Relaxed structures: SnTe

Shear strain was applied to SnTe between [010] and [001]. The strain is the decrease of the right angle between them, in hundredths of a radian. Only the atoms relaxed in the strained cells.

SnTe (Pnma), +1.8% shear strain between [010] and [001], relaxed in r2SCAN+rVV10 (VASP):
{"group": "P2_1/c", "cell": {"a": 4.425, "b": 12.255, "c": 6.454, "beta": 132.25}, "sites": [["Sn", "4e", 0.3479, 0.6189, 0.594], ["Te", "4e", 0.2559, 0.6425, 0.0101]]}

SnTe (Pnma), +1.8% shear strain between [010] and [001], relaxed in rev-vdW-DF2 (VASP):
{"group": "P2_1/c", "cell": {"a": 4.494, "b": 12.304, "c": 6.408, "beta": 133.49}, "sites": [["Sn", "4e", 0.336, 0.6204, 0.5832], ["Te", "4e", 0.2654, 0.6388, 0.0214]]}

SnTe (Pnma), +3.6% shear strain between [010] and [001], relaxed in r2SCAN+rVV10 (VASP):
{"group": "P2_1/c", "cell": {"a": 4.426, "b": 12.255, "c": 6.395, "beta": 131.7}, "sites": [["Sn", "4e", 0.349, 0.6187, 0.5935], ["Te", "4e", 0.2488, 0.6427, 0.0094]]}

SnTe (Pnma), +3.6% shear strain between [010] and [001], relaxed in rev-vdW-DF2 (VASP):
{"group": "P2_1/c", "cell": {"a": 4.495, "b": 12.304, "c": 6.35, "beta": 132.96}, "sites": [["Sn", "4e", 0.3382, 0.6199, 0.583], ["Te", "4e", 0.2584, 0.6392, 0.0205]]}

SnTe (Pnma), +5.4% shear strain between [010] and [001], relaxed in r2SCAN+rVV10 (VASP):
{"group": "P2_1/c", "cell": {"a": 4.427, "b": 12.255, "c": 6.337, "beta": 131.14}, "sites": [["Sn", "4e", 0.349, 0.6182, 0.5929], ["Te", "4e", 0.2407, 0.6432, 0.0085]]}

SnTe (Pnma), +5.4% shear strain between [010] and [001], relaxed in rev-vdW-DF2 (VASP):
{"group": "P2_1/c", "cell": {"a": 4.496, "b": 12.304, "c": 6.292, "beta": 132.42}, "sites": [["Sn", "4e", 0.3389, 0.619, 0.5831], ["Te", "4e", 0.2488, 0.64, 0.0189]]}
